Relaxed structures: HgGeBr5Cl

In a sheet of HgGeBr5Cl, every Hg atom was replaced by Mg, Ca or Zn. Each began in the structure of HgGeBr5Cl, and the atoms and the in-plane lattice relaxed within its symmetry.

A sheet of MgGeBr5Cl, relaxed in PBEsol (GPAW):
8
Lattice="6.4197 0.0339 0 -3.1817 5.6055 0 0 0 15.8559" pbc="T T F"
Br 2.024 3.718 6.428
Br -1.025 2.01 6.46
Br -0.972 5.517 6.471
Mg 3.187 1.886 7.934
Ge 0.027 3.739 7.907
Cl 1.086 2.125 9.242
Br -1.949 3.632 9.413
Br 0.972 5.504 9.385

A sheet of CaGeBr5Cl, relaxed in PBEsol (GPAW):
8
Lattice="6.7853 0.0235 0 -3.3739 5.9673 0 0 0 16.0107" pbc="T T F"
Br -0.979 2.227 6.523
Br 2.013 4.01 6.492
Br -1.039 5.723 6.546
Ca 3.365 1.99 8.019
Ge 0.022 3.979 7.982
Cl 1.015 2.34 9.325
Br -1.949 3.934 9.502
Br 1.039 5.705 9.461

A sheet of ZnGeBr5Cl, relaxed in PBEsol (GPAW):
8
Lattice="6.3407 0.0411 0 -3.1355 5.5053 0 0 0 15.8669" pbc="T T F"
Br -1.028 1.95 6.469
Br 2.035 3.639 6.451
Br -0.944 5.46 6.483
Zn 3.169 1.855 7.923
Ge 0.032 3.667 7.92
Cl 1.098 2.072 9.248
Br -1.961 3.551 9.401
Br 0.944 5.456 9.39
